Trigonal RbYTe2 from first principles

RbYTe2 was built from KYTe2 (R-3m) by replacing K by Rb.

How was it computed?
PBEsol: plane-wave DFT (Quantum ESPRESSO), gave the structure
PBE0@PBE: hybrid DFT (GPAW), at the PBEsol geometry
r2SCAN: meta-GGA DFT (GPAW), at the PBEsol geometry

Computing times, on virtual CPUs of a shared Intel Xeon server
Method | k-points | One run
PBEsol (Quantum ESPRESSO) | 8×8×8 | not given
r2SCAN (GPAW) | 8×8×8 | 15 min on 2 CPUs
PBE0@PBE (GPAW) | 4×4×4 | 4.4 min on 2 CPUs
One run is the wall time to compute the 4-atom cell from scratch, at fixed geometry with those k-points, plus any analysis of its bands, orbitals and charges, which differs between methods.

Spin-orbit coupling is left out of the properties listed below, though the crystal holds Te. The thermal expansion is from quasi-harmonic theory to first order, for the perfect crystal. Against 85 measured crystals, PBEsol's mean coefficient was typically 8% off in insulators and 12% in metals, mostly too low, and one time in ten a quarter off or more. The phonons were computed in supercells, with k-meshes of their own.

Where are the atoms?
{"space_group": "R-3m (No. 166, hexagonal axes)", "abc_angstrom": [4.443, 4.443, 25.218], "angles": [90, 90, 120], "sites": [["Rb", "3b", 0, 0, 0.5], ["Y", "3a", 0, 0, 0], ["Te", "6c", 0, 0, 0.2662]]}

What does the calculation predict?
Property | Method and value
Band gap (eV) | PBEsol gives 1.13, PBE0@PBE gives 2.68, r2SCAN gives 1.60
Formation energy (eV/atom) | PBEsol gives −1.391
Volume per atom (Å³) | PBEsol gives 35.92
Mean linear thermal expansion coefficient at 300 K (10⁻⁶/K) | PBEsol gives 17.1

In PBEsol the gap is indirect; the valence edge is mainly Te p; the conduction edge is mainly Y d.

What has been measured?
A sample of this composition has been made, with a cell that fits P63/mmc (quoted by Azzouz et al., 2019).

What is known of its stability?
At 0 K, PBEsol finds no imaginary vibration at the zone centre.